Relaxed structures: Cu2ZnSiTe4

A uniaxial stress strained Cu2ZnSiTe4 along [110]. Positive strain is tensile. The atoms and the rest of the lattice relaxed, so that the only stress is the imposed one.

Cu2ZnSiTe4 (I-42m), -1.5% uniaxial strain along [110], relaxed in r2SCAN (our DFT code):
{"group": "Fmm2", "cell": {"a": 8.327, "b": 8.455, "c": 12.0}, "sites": [["Cu", "8b", 0.25, 0.25, 0.2489], ["Si", "4a", 0, 0, 0.4997], ["Te", "8c", 0, 0.2419, 0.3714], ["Te", "8d", 0.2424, 0, 0.63], ["Zn", "4a", 0, 0, 0.9996]]}

Cu2ZnSiTe4 (I-42m), -1.5% uniaxial strain along [110], relaxed in B3LYP (our DFT code):
{"group": "Fmm2", "cell": {"a": 8.5, "b": 8.628, "c": 12.301}, "sites": [["Cu", "8b", 0.25, 0.25, 0.249], ["Si", "4a", 0, 0, 0.4997], ["Te", "8c", 0, 0.239, 0.3738], ["Te", "8d", 0.2396, 0, 0.6275], ["Zn", "4a", 0, 0, 0.9998]]}

Cu2ZnSiTe4 (I-42m), -0.75% uniaxial strain along [110], relaxed in r2SCAN (our DFT code):
{"group": "Fmm2", "cell": {"a": 8.391, "b": 8.454, "c": 11.951}, "sites": [["Cu", "8b", 0.25, 0.25, 0.2495], ["Si", "4a", 0, 0, 0.4998], ["Te", "8c", 0, 0.2418, 0.3709], ["Te", "8d", 0.2421, 0, 0.6298], ["Zn", "4a", 0, 0, 0.9998]]}

Cu2ZnSiTe4 (I-42m), -0.75% uniaxial strain along [110], relaxed in PBEsol (our DFT code):
{"group": "Fmm2", "cell": {"a": 8.337, "b": 8.401, "c": 11.828}, "sites": [["Cu", "8b", 0.25, 0.25, 0.2495], ["Si", "4a", 0, 0, 0.4998], ["Te", "8c", 0, 0.2431, 0.3697], ["Te", "8d", 0.2433, 0, 0.631], ["Zn", "4a", 0, 0, 0.9998]]}

Cu2ZnSiTe4 (I-42m), -0.75% uniaxial strain along [110], relaxed in B3LYP (our DFT code):
{"group": "Fmm2", "cell": {"a": 8.565, "b": 8.628, "c": 12.255}, "sites": [["Cu", "8b", 0.25, 0.25, 0.2495], ["Si", "4a", 0, 0, 0.4998], ["Te", "8c", 0, 0.239, 0.3733], ["Te", "8d", 0.2392, 0, 0.6273], ["Zn", "4a", 0, 0, 0.9999]]}

Cu2ZnSiTe4 (I-42m), -0.75% uniaxial strain along [110], relaxed in HSE06 (VASP):
{"group": "Fmm2", "cell": {"a": 8.412, "b": 8.473, "c": 12.017}, "sites": [["Cu", "8b", 0.25, 0.25, 0.2495], ["Si", "4a", 0, 0, 0.4999], ["Te", "8c", 0, 0.2395, 0.3725], ["Te", "8d", 0.2398, 0, 0.6282], ["Zn", "4a", 0, 0, 0.9998]]}

Cu2ZnSiTe4 (I-42m), +0.75% uniaxial strain along [110], relaxed in r2SCAN (our DFT code):
{"group": "Fmm2", "cell": {"a": 8.454, "b": 8.518, "c": 11.851}, "sites": [["Cu", "8b", 0.25, 0.25, 0.2495], ["Si", "4a", 0, 0, 0.4998], ["Te", "8c", 0, 0.2415, 0.3707], ["Te", "8d", 0.2417, 0, 0.63], ["Zn", "4a", 0, 0, 0.9999]]}

Cu2ZnSiTe4 (I-42m), +0.75% uniaxial strain along [110], relaxed in PBEsol (our DFT code):
{"group": "Fmm2", "cell": {"a": 8.4, "b": 8.463, "c": 11.725}, "sites": [["Cu", "8b", 0.25, 0.25, 0.2495], ["Si", "4a", 0, 0, 0.4998], ["Te", "8c", 0, 0.2428, 0.3694], ["Te", "8d", 0.243, 0, 0.6313], ["Zn", "4a", 0, 0, 0.9998]]}

Cu2ZnSiTe4 (I-42m), +0.75% uniaxial strain along [110], relaxed in B3LYP (our DFT code):
{"group": "Fmm2", "cell": {"a": 8.629, "b": 8.695, "c": 12.162}, "sites": [["Cu", "8b", 0.25, 0.25, 0.2495], ["Si", "4a", 0, 0, 0.4998], ["Te", "8c", 0, 0.2386, 0.3731], ["Te", "8d", 0.2388, 0, 0.6275], ["Zn", "4a", 0, 0, 0]]}

Cu2ZnSiTe4 (I-42m), +0.75% uniaxial strain along [110], relaxed in HSE06 (VASP):
{"group": "Fmm2", "cell": {"a": 8.472, "b": 8.539, "c": 11.918}, "sites": [["Cu", "8b", 0.25, 0.25, 0.2494], ["Si", "4a", 0, 0, 0.4998], ["Te", "8c", 0, 0.2391, 0.3724], ["Te", "8d", 0.2394, 0, 0.6284], ["Zn", "4a", 0, 0, 0.9999]]}

Cu2ZnSiTe4 (I-42m), +1.5% uniaxial strain along [110], relaxed in r2SCAN (our DFT code):
{"group": "Fmm2", "cell": {"a": 8.455, "b": 8.581, "c": 11.8}, "sites": [["Cu", "8b", 0.25, 0.25, 0.249], ["Si", "4a", 0, 0, 0.4996], ["Te", "8c", 0, 0.2413, 0.3709], ["Te", "8d", 0.2417, 0, 0.6305], ["Zn", "4a", 0, 0, 0.9997]]}

Cu2ZnSiTe4 (I-42m), +1.5% uniaxial strain along [110], relaxed in B3LYP (our DFT code):
{"group": "Fmm2", "cell": {"a": 8.629, "b": 8.759, "c": 12.116}, "sites": [["Cu", "8b", 0.25, 0.25, 0.2491], ["Si", "4a", 0, 0, 0.4995], ["Te", "8c", 0, 0.2382, 0.3733], ["Te", "8d", 0.2387, 0, 0.6279], ["Zn", "4a", 0, 0, 0]]}

Cu2ZnSiTe4 (I-42m), +1.5% uniaxial strain along [110], other dimensions held, relaxed in r2SCAN (our DFT code):
{"group": "Fmm2", "cell": {"a": 8.454, "b": 8.581, "c": 11.902}, "sites": [["Cu", "8b", 0.25, 0.25, 0.249], ["Si", "4a", 0, 0, 0.4996], ["Te", "8c", 0, 0.2412, 0.3711], ["Te", "8d", 0.2416, 0, 0.6303], ["Zn", "4a", 0, 0, 0.9998]]}

Cu2ZnSiTe4 (I-42m), +1.5% uniaxial strain along [110], other dimensions held, relaxed in PBEsol (our DFT code):
{"group": "Fmm2", "cell": {"a": 8.4, "b": 8.526, "c": 11.777}, "sites": [["Cu", "8b", 0.25, 0.25, 0.249], ["Si", "4a", 0, 0, 0.4996], ["Te", "8c", 0, 0.2425, 0.3698], ["Te", "8d", 0.2428, 0, 0.6316], ["Zn", "4a", 0, 0, 0.9997]]}

Cu2ZnSiTe4 (I-42m), +1.5% uniaxial strain along [110], other dimensions held, relaxed in B3LYP (our DFT code):
{"group": "Fmm2", "cell": {"a": 8.63, "b": 8.759, "c": 12.21}, "sites": [["Cu", "8b", 0.25, 0.25, 0.2491], ["Si", "4a", 0, 0, 0.4996], ["Te", "8c", 0, 0.2382, 0.3735], ["Te", "8d", 0.2387, 0, 0.6276], ["Zn", "4a", 0, 0, 0]]}

Cu2ZnSiTe4 (I-42m), +1.5% uniaxial strain along [110], other dimensions held, relaxed in HSE06 (VASP):
{"group": "Fmm2", "cell": {"a": 8.476, "b": 8.603, "c": 11.975}, "sites": [["Cu", "8b", 0.25, 0.25, 0.2489], ["Si", "4a", 0, 0, 0.4996], ["Te", "8c", 0, 0.2386, 0.3728], ["Te", "8d", 0.2392, 0, 0.6285], ["Zn", "4a", 0, 0, 0.9998]]}
